Trigonal Na3Li4VO6 from first principles

The starting structure is that of Li7TaO6 (R3), with Ta replaced by V, and the Li on one of its sites replaced by Na.

VASP relaxed the atoms and the lattice in PBE+U, with PBE PAW potentials (Li_sv, O, Na_pv, V_pv), a 520 eV cutoff, Gaussian smearing of 0.05 eV, U = 3.25 eV on V d and 5×5×5 k-points along the computed cell's own vectors. r2SCAN was run once at that geometry, with no U, from the same starting spins. The spins are collinear and spin–orbit coupling is left out, so no moment has an orbital part. An atom's moment is the part within a sphere round it, so the atoms' moments needn't add up to the cell's.

Computing times, on virtual CPUs of a shared server
Method | k-points | Work | Runs | Total CPU time
PBE+U (VASP) | 5×5×5 | 1 cell of 14 atoms, relaxed | 6 | 3.1 h
r2SCAN (VASP) | 5×5×5 | 1 cell of 14 atoms, fixed geometry | 1 | 23 min
A total includes any relaxation, mostly from another method's geometry, and further runs for band edges, spin states, other properties or references, whose cells and meshes can differ.

The PBE+U formation energy is against the pure elements, each relaxed by the same method but with no U on V. It includes the fitted corrections of Wang et al. (2021) that the Materials Project uses: −0.687 eV for each O and −1.700 eV for each V. In a test on known compounds, such values lay typically 0.05 eV per atom from measured enthalpies, and over 0.18 in one case of ten. It doesn't show whether the crystal is stable against other compounds.

Net spin moment of the 14-atom cell: PBE+U gives 0.00 μB, r2SCAN gives 0.00 μB
Formation energy: PBE+U gives −2.015 eV/atom
Volume: PBE+U gives 11.35 Å³ per atom

In PBE+U the state given has no atom with a moment of 0.1 μB or more, and a gap at the computed k-points. Its spins started with sizes of 3 μB on V. The crystal was first relaxed from a start with parallel spins, and two other patterns of signs were then tried at that geometry. Both ended with much the same moments as the first. An order that wasn't tried may lie lower. The relaxation kept the symmetry of the atoms and their starting spins. Any distortions of under 0.02 Å were then averaged out.

The crystal is trigonal (R3). Its 14-atom cell in JSON:
{"lattice_angstrom": [[2.8348, 1.6367, 5.7091], [-2.8348, 1.6367, 5.7091], [0.0, -3.2734, 5.7091]], "species": ["Li", "Li", "Li", "Li", "O", "O", "O", "O", "O", "O", "Na", "Na", "Na", "V"], "fractional": [[0.4477, 0.6642, 0.1031], [0.6642, 0.1031, 0.4477], [0.1031, 0.4477, 0.6642], [0.662, 0.662, 0.662], [0.9283, 0.257, 0.6858], [0.6858, 0.9283, 0.257], [0.257, 0.6858, 0.9283], [0.8083, 0.37, 0.0746], [0.37, 0.0746, 0.8083], [0.0746, 0.8083, 0.37], [0.5061, 0.2259, 0.9161], [0.2259, 0.9161, 0.5061], [0.9161, 0.5061, 0.2259], [0.0126, 0.0126, 0.0126]]}

Spin moments in μB, in the same order of atoms:
PBE+U: 0.00 0.00 0.00 0.00 0.00 0.00 0.00 0.00 0.00 0.00 0.00 0.00 0.00 0.00
r2SCAN: 0.00 0.00 0.00 0.00 0.00 0.00 0.00 0.00 0.00 0.00 0.00 0.00 0.00 0.00